Crystal record: Ag2Ge2Si2As5P (P1)

This crystal was derived from AgGeSiP3 (Cm) by replacing 83.3% of the P by As in an ordered pattern.

How was it computed?
The geometry is from PBEsol (420 eV cutoff). Values from the hybrid HSE06 and the machine-learned potential SevenNet-0 follow a separate relaxation.

Computing times, on virtual CPUs of a shared AMD EPYC server
Method | k-points | One run
PBEsol | 6×6×5 | 3.9 min on 1 CPU
r2SCAN | 6×6×5 | 2.4 min on 2 CPUs
HSE06 | 6×6×5 | 4.4 min on 12 CPUs
SevenNet-0 | n/a | under 1 s on 1 CPU
One run is the wall time to compute the 12-atom cell from scratch, at fixed geometry with those k-points, plus any analysis of its bands, orbitals and charges, which differs between methods.

The formation energy's elemental references include orthorhombic P. HSE06 tends to make a metal's bands too wide and its moments too large, so a GGA is often nearer to measurement. The density of states is a broadened average over interpolated bands, and can be 20% or more from the value at the Fermi level itself.

Where are the atoms?
Triclinic, P1 (No. 1), with a = 6.880 Å, b = 6.898 Å, c = 6.968 Å, α = 101.1°, β = 100.8°, γ = 119.2°
Si (0.341, 0.669, 0.008), (0.829, 0.157, 0.494)
As (0.962, 0.296, 0.870), (0.605, 0.610, 0.885), (0.115, 0.118, 0.391), (0.297, 0.944, 0.879), (0.795, 0.447, 0.380)
P (0.463, 0.805, 0.366)
Ge (0.177, 0.832, 0.496), (0.669, 0.332, 0.999)
Ag (0.997, 0.995, 0.003), (0.497, 0.519, 0.495)

What does the calculation predict?
Property | PBEsol | HSE06 | SevenNet-0
Formation energy (eV/atom) | 0.031 | −0.019 | −0.033
Volume per atom (Å³) | 22.29 | 22.52 | 23.04
Bulk modulus (GPa) | 70 | n/a | 57
Density of states within 0.4 eV of E_F (states/eV per atom) | 0.19 | 0.09 | n/a
Shear modulus (GPa) | 26 | n/a | 14
Debye temperature from elasticity (K) | 269 | n/a | 201

It has no band gap in PBEsol. It has none in HSE06 either.

What is known of its stability?
At 0 K, PBEsol finds no imaginary vibration at the zone centre. In PBEsol it is unstable against its elements.